Crystal record: LaPtC2 (Amm2)

This crystal was derived from LaCoC2 (Amm2) by replacing Co by Pt.

We optimised the atoms and lattice with plane-wave PBEsol, keeping the symmetry. For comparison we relaxed it with the machine-learned potential PET-OMat-S.

Computing times, on virtual CPUs of a shared Intel Xeon server
Method | k-points | One run
PBEsol | 10×10×10 | 77 s on 1 CPU
r2SCAN | 10×10×10 | 2.1 min on 1 CPU
HSE06 | 8×8×8 | 2.3 min on 2 CPUs
PET-OMat-S | n/a | under 1 s on 1 CPU
One run is the wall time to compute the 4-atom cell from scratch, at fixed geometry with those k-points, plus any analysis of its bands, orbitals and charges, which differs between methods.

The formation energy's elemental references include diamond-cubic C. The plasma energy is the unscreened one, from the bands' slopes on the Fermi surface, which was sampled on a fine grid of its own, and not on the k-mesh. It is not the plasmon's energy, which is shifted by transitions between bands. Among metals that have been measured, Drude fits to optical data mostly come within 10% of such values for simple and noble metals. They are up to about 40% lower for transition metals and their compounds, and lower still for strongly correlated ones. The mean over directions is a root mean square. Spin-orbit coupling can matter with Pt: in tests on metals with 5d elements, it lowered the plasma energy by 5% typically and 17% at most. The product ρλ of resistivity and mean free path follows from the Fermi surface alone, which was sampled on a fine grid of its own, and not on the k-mesh. It assumes one mean free path λ for all electrons, and gives neither ρ nor λ by itself. The smaller it is, the less resistivity a thin film's or wire's surfaces add. As a guide to real films it is rough: among metals that have been measured, fits to resistivity against thickness match it for some, and are larger for most, at times tenfold. The mean over directions is a harmonic one. Spin-orbit coupling can matter with Pt: in tests on W and Pt, it raised ρλ by 10 to 25%.

The crystal is orthorhombic (Amm2). Its primitive cell in POSCAR format:
LaPtC2
1.0
3.9441 0 0
0 2.352 3.2646
0 -2.352 3.2646
C Pt La
2 1 1
Direct
0.5 0.1604 0.452
0.5 0.452 0.1604
0.5 0.6152 0.6152
0 0.0038 0.0038

At 0 K, PBEsol finds an imaginary vibration in a supercell of 384 atoms, which may only come from too few k-points.

Formation energy (eV/atom): PBEsol gives −0.294, PET-OMat-S gives −0.326
Volume per atom (Å³): PBEsol gives 15.14, PET-OMat-S gives 15.59
Drude plasma energy (mean over directions), in eV: PBEsol gives 3.00
Resistivity times mean free path, ρλ (mean over directions), in 10⁻¹⁶ Ω m²: PBEsol gives 21.0

It has no band gap in PBEsol. It has none in HSE06 either.